Relaxed structures: Mg3Zn4O7

Biaxial strain was applied to Mg3Zn4O7 in the (0001) plane. Positive strain is tensile. Indices refer to the conventional cell of the ordered crystal (R3m). On the cubic axes of the simpler crystal in which Mg and Zn aren't told apart, (0001) is of the type {111}. The atoms and the rest of the lattice relaxed, so that the only stress is the imposed one.

Mg3Zn4O7 (R3m), relaxed in r2SCAN:
{"group": "R3m", "cell": {"a": 3.225, "c": 55.091}, "sites": [["Mg", "3a", 0, 0, 0.4282], ["Mg", "3a", 0, 0, 0.5712], ["Mg", "3a", 0, 0, 0.8567], ["O", "3a", 0, 0, 0.0359], ["O", "3a", 0, 0, 0.1788], ["O", "3a", 0, 0, 0.3216], ["O", "3a", 0, 0, 0.464], ["O", "3a", 0, 0, 0.607], ["O", "3a", 0, 0, 0.7503], ["O", "3a", 0, 0, 0.8926], ["Zn", "3a", 0, 0, 0.0001], ["Zn", "3a", 0, 0, 0.143], ["Zn", "3a", 0, 0, 0.2859], ["Zn", "3a", 0, 0, 0.7145]]}

Mg3Zn4O7 (R3m), +1% biaxial strain in the (0001) plane, relaxed in r2SCAN:
{"group": "R3m", "cell": {"a": 3.257, "c": 54.686}, "sites": [["Mg", "3a", 0, 0, 0.4281], ["Mg", "3a", 0, 0, 0.5711], ["Mg", "3a", 0, 0, 0.8566], ["O", "3a", 0, 0, 0.0361], ["O", "3a", 0, 0, 0.1789], ["O", "3a", 0, 0, 0.3218], ["O", "3a", 0, 0, 0.4642], ["O", "3a", 0, 0, 0.6072], ["O", "3a", 0, 0, 0.7504], ["O", "3a", 0, 0, 0.8928], ["Zn", "3a", 0, 0, 0.1428], ["Zn", "3a", 0, 0, 0.2857], ["Zn", "3a", 0, 0, 0.7143], ["Zn", "3a", 0, 0, 0.9999]]}

Mg3Zn4O7 (R3m), +1% biaxial strain in the (0001) plane, relaxed in PBEsol:
{"group": "R3m", "cell": {"a": 3.26, "c": 54.645}, "sites": [["Mg", "3a", 0, 0, 0.4279], ["Mg", "3a", 0, 0, 0.5712], ["Mg", "3a", 0, 0, 0.8565], ["O", "3a", 0, 0, 0.0361], ["O", "3a", 0, 0, 0.1788], ["O", "3a", 0, 0, 0.3219], ["O", "3a", 0, 0, 0.4642], ["O", "3a", 0, 0, 0.6075], ["O", "3a", 0, 0, 0.7503], ["O", "3a", 0, 0, 0.8928], ["Zn", "3a", 0, 0, 0.1428], ["Zn", "3a", 0, 0, 0.2858], ["Zn", "3a", 0, 0, 0.7143], ["Zn", "3a", 0, 0, 0.9999]]}

Mg3Zn4O7 (R3m), +2% biaxial strain in the (0001) plane, relaxed in r2SCAN:
{"group": "R3m", "cell": {"a": 3.29, "c": 54.288}, "sites": [["Mg", "3a", 0, 0, 0.1436], ["Mg", "3a", 0, 0, 0.429], ["Mg", "3a", 0, 0, 0.5721], ["O", "3a", 0, 0, 0.107], ["O", "3a", 0, 0, 0.2495], ["O", "3a", 0, 0, 0.3925], ["O", "3a", 0, 0, 0.5357], ["O", "3a", 0, 0, 0.678], ["O", "3a", 0, 0, 0.821], ["O", "3a", 0, 0, 0.9638], ["Zn", "3a", 0, 0, 0.0003], ["Zn", "3a", 0, 0, 0.2859], ["Zn", "3a", 0, 0, 0.7144], ["Zn", "3a", 0, 0, 0.8574]]}

Mg3Zn4O7 (R3m), +2% biaxial strain in the (0001) plane, relaxed in PBEsol:
{"group": "R3m", "cell": {"a": 3.293, "c": 54.236}, "sites": [["Mg", "3a", 0, 0, 0.1437], ["Mg", "3a", 0, 0, 0.4289], ["Mg", "3a", 0, 0, 0.5722], ["O", "3a", 0, 0, 0.107], ["O", "3a", 0, 0, 0.2495], ["O", "3a", 0, 0, 0.3923], ["O", "3a", 0, 0, 0.5356], ["O", "3a", 0, 0, 0.6779], ["O", "3a", 0, 0, 0.8211], ["O", "3a", 0, 0, 0.9638], ["Zn", "3a", 0, 0, 0.0003], ["Zn", "3a", 0, 0, 0.286], ["Zn", "3a", 0, 0, 0.7143], ["Zn", "3a", 0, 0, 0.8574]]}

Mg3Zn4O7 (R3m), +3% biaxial strain in the (0001) plane, relaxed in r2SCAN:
{"group": "R3m", "cell": {"a": 3.322, "c": 53.898}, "sites": [["Mg", "3a", 0, 0, 0.1437], ["Mg", "3a", 0, 0, 0.429], ["Mg", "3a", 0, 0, 0.5723], ["O", "3a", 0, 0, 0.1069], ["O", "3a", 0, 0, 0.2494], ["O", "3a", 0, 0, 0.3923], ["O", "3a", 0, 0, 0.5355], ["O", "3a", 0, 0, 0.6778], ["O", "3a", 0, 0, 0.8209], ["O", "3a", 0, 0, 0.9636], ["Zn", "3a", 0, 0, 0.0004], ["Zn", "3a", 0, 0, 0.2861], ["Zn", "3a", 0, 0, 0.7145], ["Zn", "3a", 0, 0, 0.8576]]}

Mg3Zn4O7 (R3m), +3% biaxial strain in the (0001) plane, relaxed in PBEsol:
{"group": "R3m", "cell": {"a": 3.325, "c": 53.837}, "sites": [["Mg", "3a", 0, 0, 0.1439], ["Mg", "3a", 0, 0, 0.429], ["Mg", "3a", 0, 0, 0.5724], ["O", "3a", 0, 0, 0.1069], ["O", "3a", 0, 0, 0.2494], ["O", "3a", 0, 0, 0.3921], ["O", "3a", 0, 0, 0.5355], ["O", "3a", 0, 0, 0.6777], ["O", "3a", 0, 0, 0.821], ["O", "3a", 0, 0, 0.9636], ["Zn", "3a", 0, 0, 0.0004], ["Zn", "3a", 0, 0, 0.2862], ["Zn", "3a", 0, 0, 0.7144], ["Zn", "3a", 0, 0, 0.8576]]}

Mg3Zn4O7 (R3m), +3% biaxial strain in the (0001) plane, other dimensions held, relaxed in r2SCAN:
{"group": "R3m", "cell": {"a": 3.322, "c": 55.092}, "sites": [["Mg", "3a", 0, 0, 0.1435], ["Mg", "3a", 0, 0, 0.4289], ["Mg", "3a", 0, 0, 0.5721], ["O", "3a", 0, 0, 0.1071], ["O", "3a", 0, 0, 0.2496], ["O", "3a", 0, 0, 0.3925], ["O", "3a", 0, 0, 0.5357], ["O", "3a", 0, 0, 0.678], ["O", "3a", 0, 0, 0.8211], ["O", "3a", 0, 0, 0.9639], ["Zn", "3a", 0, 0, 0.0001], ["Zn", "3a", 0, 0, 0.2859], ["Zn", "3a", 0, 0, 0.7142], ["Zn", "3a", 0, 0, 0.8573]]}

Mg3Zn4O7 (R3m), +3% biaxial strain in the (0001) plane, other dimensions held, relaxed in PBEsol:
{"group": "R3m", "cell": {"a": 3.325, "c": 55.06}, "sites": [["Mg", "3a", 0, 0, 0.1437], ["Mg", "3a", 0, 0, 0.4288], ["Mg", "3a", 0, 0, 0.5722], ["O", "3a", 0, 0, 0.1071], ["O", "3a", 0, 0, 0.2497], ["O", "3a", 0, 0, 0.3923], ["O", "3a", 0, 0, 0.5357], ["O", "3a", 0, 0, 0.6779], ["O", "3a", 0, 0, 0.8212], ["O", "3a", 0, 0, 0.9639], ["Zn", "3a", 0, 0, 0.0001], ["Zn", "3a", 0, 0, 0.2859], ["Zn", "3a", 0, 0, 0.7141], ["Zn", "3a", 0, 0, 0.8574]]}
